Relaxed structures: Hg3STe2

In Hg3STe2, every Hg atom was replaced by Zn or Cd. Each began in the structure of Hg3STe2, and the atoms and the lattice relaxed within its symmetry.

Hg3STe2 (P1), relaxed in PBEsol (VASP) (doubtful: the result may have an error that comes from the set-up or the analysis):
12
Lattice="-0.0038 4.4748 0.0543 -7.5762 0.2144 0.161 3.8368 -2.2259 9.7828" pbc="T T T"
Hg -0.026 2.97 0.057
Te -5.724 1.313 1.755
Te -2.1 3.416 1.757
Hg -1.386 0.922 3.444
Hg -5.001 3.314 3.468
S -3.752 0.301 4.979
Te 0.158 2.516 5.046
Hg -2.679 -1.185 6.545
Hg 1.372 0.751 6.669
S 2.087 -0.935 8.244
Te -1.759 1.347 8.198
Hg 0.141 -1.288 9.732

Hg3STe2 (P1), relaxed in r2SCAN (VASP) (doubtful: the result may have an error that comes from the set-up or the analysis):
12
Lattice="0.0339 4.6229 0.0327 -7.9182 0.1568 0.1473 4.0134 -2.3174 10.027" pbc="T T T"
Hg -0.004 3.343 0.025
Te -5.854 1.384 1.768
Te -2.027 3.564 1.789
Hg -1.136 0.831 3.442
Hg -4.999 3.214 3.549
S -3.978 0.106 5.092
Te 0.195 2.419 5.168
Hg -3 -1.382 6.688
Hg 1.306 0.652 6.838
Te -1.962 1.398 8.359
S 2.034 -0.967 8.456
Hg 0.151 -1.138 9.986

Cd3STe2 (P1), relaxed in PBEsol (VASP) (doubtful: the result may have an error that comes from the set-up or the analysis):
12
Lattice="0.0197 4.3748 0.0096 -7.4839 0.1692 0.0998 3.8573 -2.2543 9.9092" pbc="T T T"
Cd -0.108 1.811 0.007
Te -5.4 1.426 1.721
Te -1.782 3.453 1.682
Cd -2.107 1.289 3.467
Cd -5.551 3.667 3.498
S -3.732 0.19 5.09
Te 0.129 2.152 5.055
Cd -1.8 -0.796 6.507
Cd 2.225 1.107 6.779
S 2.004 -1.095 8.194
Te -1.984 1.334 8.305
Cd 0.201 -2.088 9.753

Cd3STe2 (P1), held on the lattice of Hg3STe2, relaxed in PBEsol (VASP) (doubtful: the result may have an error that comes from the set-up or the analysis):
12
Lattice="-0.0035 4.482 0.0538 -7.5728 0.2142 0.1666 3.8276 -2.2303 9.7798" pbc="T T T"
Cd -0.146 2.022 0.04
Te -1.899 3.532 1.745
Te -5.528 1.469 1.762
Cd -2.09 1.285 3.483
Cd -5.591 3.736 3.526
S -3.823 0.279 5.085
Te 0.078 2.324 5.057
Cd -1.917 -0.766 6.476
Cd 2.141 1.152 6.713
S 1.993 -1.064 8.11
Te -2.04 1.432 8.247
Cd 0.12 -1.945 9.658
